Relaxed structures: Mg2GeSe4

One point defect at a time was put into Mg2GeSe4: Mg vacancy; Ge vacancy; Se-on-Ge antisite. The perfect cell has 35 atoms. Its lattice was held, and the atoms relaxed.

A neutral Mg vacancy in Mg2GeSe4 (I-42m), 35-atom cell, spin-polarized, relaxed in r2SCAN (VASP):
{"group": "I-4", "cell": {"a": 13.764, "c": 10.195}, "sites": [["Ge", "2c", 0, 0.5, 0.25], ["Ge", "8g", 0.0986, 0.1974, 0.7546], ["Mg", "2b", 0, 0, 0.5], ["Mg", "8g", 0.0999, 0.7009, 0.4989], ["Mg", "8g", 0.1002, 0.7001, 0.9946], ["Se", "8g", 0.0343, 0.8549, 0.8815], ["Se", "8g", 0.046, 0.3592, 0.133], ["Se", "8g", 0.0514, 0.3389, 0.6385], ["Se", "8g", 0.0575, 0.8531, 0.3636], ["Se", "8g", 0.2425, 0.2474, 0.8647]]}

A neutral Mg vacancy in Mg2GeSe4 (I-42m), 35-atom cell, spin-polarized, relaxed in PBEsol (GPAW):
{"group": "I-4", "cell": {"a": 13.749, "c": 10.009}, "sites": [["Ge", "2d", 0, 0.5, 0.75], ["Ge", "8g", 0.1013, 0.8077, 0.2611], ["Mg", "2a", 0, 0, 0], ["Mg", "8g", 0.1002, 0.3006, 0.485], ["Mg", "8g", 0.1003, 0.2984, 0.0012], ["Se", "8g", 0.0306, 0.1379, 0.3936], ["Se", "8g", 0.0455, 0.6423, 0.6313], ["Se", "8g", 0.0495, 0.6634, 0.1501], ["Se", "8g", 0.0516, 0.1491, 0.8597], ["Se", "8g", 0.2458, 0.2485, 0.6366]]}

A neutral Se-on-Ge antisite in Mg2GeSe4 (I-42m), 35-atom cell, relaxed in r2SCAN (VASP):
{"group": "I-4", "cell": {"a": 13.764, "c": 10.195}, "sites": [["Ge", "8g", 0.0997, 0.6998, 0.9978], ["Mg", "2c", 0, 0.5, 0.25], ["Mg", "2d", 0, 0.5, 0.75], ["Mg", "8g", 0.0993, 0.2024, 0.2488], ["Mg", "8g", 0.1019, 0.1994, 0.7519], ["Se", "2b", 0, 0, 0.5], ["Se", "8g", 0.0422, 0.3489, 0.1108], ["Se", "8g", 0.0511, 0.8452, 0.3846], ["Se", "8g", 0.0532, 0.8421, 0.8835], ["Se", "8g", 0.0592, 0.3523, 0.6177], ["Se", "8g", 0.2414, 0.7459, 0.1126]]}

A neutral Se-on-Ge antisite in Mg2GeSe4 (I-42m), 35-atom cell, relaxed in PBEsol (GPAW):
{"group": "I-4", "cell": {"a": 13.749, "c": 10.009}, "sites": [["Ge", "8g", 0.0991, 0.2993, 0.4977], ["Mg", "2c", 0, 0.5, 0.25], ["Mg", "2d", 0, 0.5, 0.75], ["Mg", "8g", 0.0992, 0.7977, 0.7516], ["Mg", "8g", 0.1021, 0.8013, 0.249], ["Se", "2a", 0, 0, 0], ["Se", "8g", 0.0451, 0.6511, 0.6085], ["Se", "8g", 0.0519, 0.1577, 0.8925], ["Se", "8g", 0.052, 0.1549, 0.3848], ["Se", "8g", 0.0569, 0.6482, 0.1135], ["Se", "8g", 0.2435, 0.2521, 0.6091]]}
